Relaxed structures: W2B3

Films of W2B3 with (100) faces were cut to different thicknesses. Each has the bulk's composition, and bare surfaces. The in-plane lattice was held at the bulk's, and all atoms relaxed.

The (100) surface of W2B3 (Imm2), 4.5 Å film, relaxed in r2SCAN:
15
Lattice="3.0809 0 0 0 10.3705 0 0 0 16.0303" pbc="T T F"
B 1.54 0.936 6.487
B 0 6.84 6.504
W 0 2.664 6.583
W 1.54 5.188 6.601
B 1.54 9.571 6.753
W 0 0.192 8.015
B 1.54 1.915 8.015
B 0 4.278 8.015
B 0 6.08 8.015
W 1.54 7.827 8.015
B 1.54 9.571 9.277
W 0 2.664 9.448
W 1.54 5.188 9.43
B 1.54 0.936 9.543
B 0 6.84 9.526

The (100) surface of W2B3 (Imm2), 4.5 Å film, relaxed in PBEsol:
15
Lattice="3.069 0 0 0 10.3344 0 0 0 16.0303" pbc="T T F"
B 1.535 0.921 6.487
B 0 6.842 6.507
W 0 2.659 6.592
W 1.535 5.172 6.602
B 1.535 9.532 6.71
W 0 0.153 8.015
B 1.535 1.888 8.015
B 0 4.272 8.015
B 0 6.071 8.015
W 1.535 7.808 8.015
B 1.535 9.532 9.32
W 0 2.659 9.438
W 1.535 5.172 9.428
B 1.535 0.921 9.543
B 0 6.842 9.523

The (100) surface of W2B3 (Imm2), 6.1 Å film, relaxed in r2SCAN:
20
Lattice="3.0809 0 0 0 10.3705 0 0 0 17.5455" pbc="T T F"
B 0 6.795 6.44
B 1.54 0.949 6.476
B 1.54 9.656 6.565
W 0 2.657 6.724
W 1.54 5.164 6.654
W 1.54 7.881 7.797
W 0 0.06 7.959
B 0 6.069 8.029
B 1.54 1.87 8.103
B 0 4.296 8.084
B 0 7.056 9.443
B 1.54 0.884 9.516
B 1.54 9.481 9.462
W 1.54 5.245 9.587
W 0 2.695 9.748
W 1.54 7.842 10.821
W 0 10.349 10.891
B 0 4.471 10.981
B 1.54 1.61 11.106
B 0 6.134 11.069

The (100) surface of W2B3 (Imm2), 6.1 Å film, relaxed in PBEsol:
20
Lattice="3.069 0 0 0 10.3344 0 0 0 17.5455" pbc="T T F"
B 0 6.784 6.445
B 1.535 0.946 6.484
B 1.535 9.611 6.565
W 0 2.65 6.715
W 1.535 5.141 6.656
W 1.535 7.849 7.816
W 0 0.054 7.966
B 0 6.053 8.027
B 1.535 1.871 8.099
B 0 4.282 8.084
B 0 7.038 9.446
B 1.535 0.885 9.519
B 1.535 9.449 9.461
W 1.535 5.221 9.58
W 0 2.682 9.729
W 1.535 7.818 10.83
W 0 10.308 10.89
B 0 4.443 10.981
B 1.535 1.617 11.101
B 0 6.113 11.062

The (100) surface of W2B3 (Imm2), 7.6 Å film, relaxed in r2SCAN:
25
Lattice="3.0809 0 0 0 10.3705 0 0 0 19.0606" pbc="T T F"
B 1.54 0.903 6.458
B 0 6.847 6.49
W 0 2.666 6.616
W 1.54 5.212 6.593
B 1.54 9.612 6.606
W 1.54 7.881 7.92
W 0 0.031 8.012
B 1.54 1.849 8.01
B 0 4.302 8.003
B 0 6.089 8.046
B 1.54 0.912 9.53
W 0 2.663 9.53
W 1.54 5.184 9.53
B 0 7.045 9.53
B 1.54 9.5 9.53
W 0 0.031 11.049
B 0 6.089 11.015
B 1.54 1.849 11.051
B 0 4.302 11.058
W 1.54 7.881 11.14
W 0 2.666 12.445
W 1.54 5.212 12.468
B 1.54 9.612 12.454
B 1.54 0.903 12.602
B 0 6.847 12.571

The (100) surface of W2B3 (Imm2), 7.6 Å film, relaxed in PBEsol:
25
Lattice="3.069 0 0 0 10.3344 0 0 0 19.0606" pbc="T T F"
B 1.535 0.904 6.467
B 0 6.833 6.49
W 0 2.66 6.619
W 1.535 5.185 6.596
B 1.535 9.57 6.6
W 1.535 7.848 7.923
W 0 0.023 8.013
B 1.535 1.844 8.014
B 0 4.291 8.01
B 0 6.073 8.045
B 1.535 0.904 9.53
W 0 2.654 9.53
W 1.535 5.169 9.53
B 0 7.039 9.53
B 1.535 9.459 9.53
W 0 0.023 11.048
B 1.535 1.844 11.047
B 0 6.073 11.016
B 0 4.291 11.05
W 1.535 7.848 11.138
W 0 2.66 12.441
W 1.535 5.185 12.464
B 1.535 9.57 12.46
B 1.535 0.904 12.594
B 0 6.833 12.571

The (100) surface of W2B3 (Imm2), 9.1 Å film, relaxed in r2SCAN:
30
Lattice="3.0809 0 0 0 10.3705 0 0 0 20.5758" pbc="T T F"
B 1.54 0.93 6.452
B 0 6.823 6.452
W 1.54 5.182 6.638
B 1.54 9.636 6.566
W 0 2.663 6.658
W 1.54 7.894 7.824
W 0 0.054 7.976
B 1.54 1.853 8.046
B 0 4.293 8.049
B 0 6.085 8.04
B 1.54 0.898 9.529
B 0 7.044 9.479
B 1.54 9.5 9.486
W 0 2.659 9.607
W 1.54 5.177 9.561
B 0 6.083 11.047
W 1.54 7.844 10.969
W 0 10.362 11.015
B 1.54 1.859 11.097
B 0 4.314 11.09
B 1.54 0.9 12.536
B 0 7.039 12.53
B 1.54 9.478 12.526
W 1.54 5.239 12.599
W 0 2.708 12.752
W 1.54 7.849 13.918
W 0 10.367 13.937
B 0 4.451 14.01
B 1.54 1.638 14.123
B 0 6.115 14.124

The (100) surface of W2B3 (Imm2), 9.1 Å film, relaxed in PBEsol:
30
Lattice="3.069 0 0 0 10.3344 0 0 0 20.5758" pbc="T T F"
B 1.535 0.927 6.462
B 0 6.81 6.46
W 1.535 5.158 6.641
B 1.535 9.591 6.571
W 0 2.658 6.657
W 1.535 7.858 7.848
W 0 0.044 7.982
B 1.535 1.85 8.046
B 0 6.068 8.041
B 0 4.28 8.052
B 1.535 0.897 9.532
B 0 7.031 9.483
B 1.535 9.464 9.492
W 0 2.649 9.596
W 1.535 5.16 9.558
B 0 6.064 11.044
W 1.535 7.816 10.98
W 0 10.327 11.018
B 1.535 1.864 11.092
B 0 4.297 11.084
B 1.535 0.901 12.535
B 0 7.017 12.53
B 1.535 9.448 12.523
W 1.535 5.211 12.594
W 0 2.691 12.728
W 1.535 7.825 13.919
W 0 10.325 13.934
B 0 4.423 14.005
B 1.535 1.643 14.115
B 0 6.095 14.114
